Crystal record: Ga4B2PSb5 (P3m1)

This crystal was built from Ga4Al2AsSb5 (P3m1; itself made from GaSb by substitution) by replacing As by P, then replacing Al by B.

Method
r2SCAN: meta-GGA DFT (our DFT code), gave the structure
HSE06: hybrid DFT (our DFT code), relaxed for itself
PBEsol: plane-wave DFT (our DFT code), relaxed for itself

Computing times, on virtual CPUs of a shared AMD EPYC server
Method | k-points | One run
r2SCAN (our DFT code) | 7×7×1 | 39 s on 1 CPU
PBEsol (our DFT code) | 7×7×1 | 24 s on 1 CPU
HSE06 (our DFT code) | 4×4×1 | 96 s on 1 CPU
r2SCAN0 (our DFT code) | 4×4×1 | 51 s on 2 CPUs
HSE06 (VASP) | 4×4×1 | not given
One run is the wall time to compute the 12-atom cell from scratch, at fixed geometry with those k-points, plus any analysis of its bands, orbitals and charges, which differs between methods. Semilocal runs correct the energies, forces and stresses of HSE06 (our DFT code), r2SCAN0 (our DFT code) and HSE06 (VASP) for a coarse k-mesh, and a single run's time leaves them out.

Spin-orbit coupling is left out of the properties listed below, though the crystal holds Sb. The formation energy's elemental references include orthorhombic P. The HSE06 k-mesh is coarse, which can put its gap about 0.1 eV off.

Structure
The crystal is trigonal (P3m1). Its primitive cell in POSCAR format:
Ga4B2PSb5
1.0
4.0496 0 0
-2.0248 3.5071 0
0 0 20.0147
B Ga P Sb
2 4 1 5
Direct
0.6667 0.3333 0.3366
0 0 0.4847
0 0 0.0182
0.3333 0.6667 0.1709
0.3333 0.6667 0.6508
0.6667 0.3333 0.8339
0.3333 0.6667 0.0537
0.6667 0.3333 0.2226
0 0 0.371
0.3333 0.6667 0.5192
0.6667 0.3333 0.7028
0 0 0.8856

Properties
Property | Method and value
Band gap (eV) | r2SCAN gives 0.00, HSE06 gives 0.30, PBEsol gives 0.00
Formation energy (eV/atom) | r2SCAN gives 0.046, HSE06 gives 0.044, PBEsol gives 0.131
Volume per atom (Å³) | r2SCAN gives 23.69, HSE06 gives 23.56, PBEsol gives 23.35
Bulk modulus (GPa) | PBEsol gives 67

It has no band gap in r2SCAN.

Stability
At 0 K, r2SCAN finds no imaginary vibration at the zone centre. In r2SCAN it is unstable against its elements.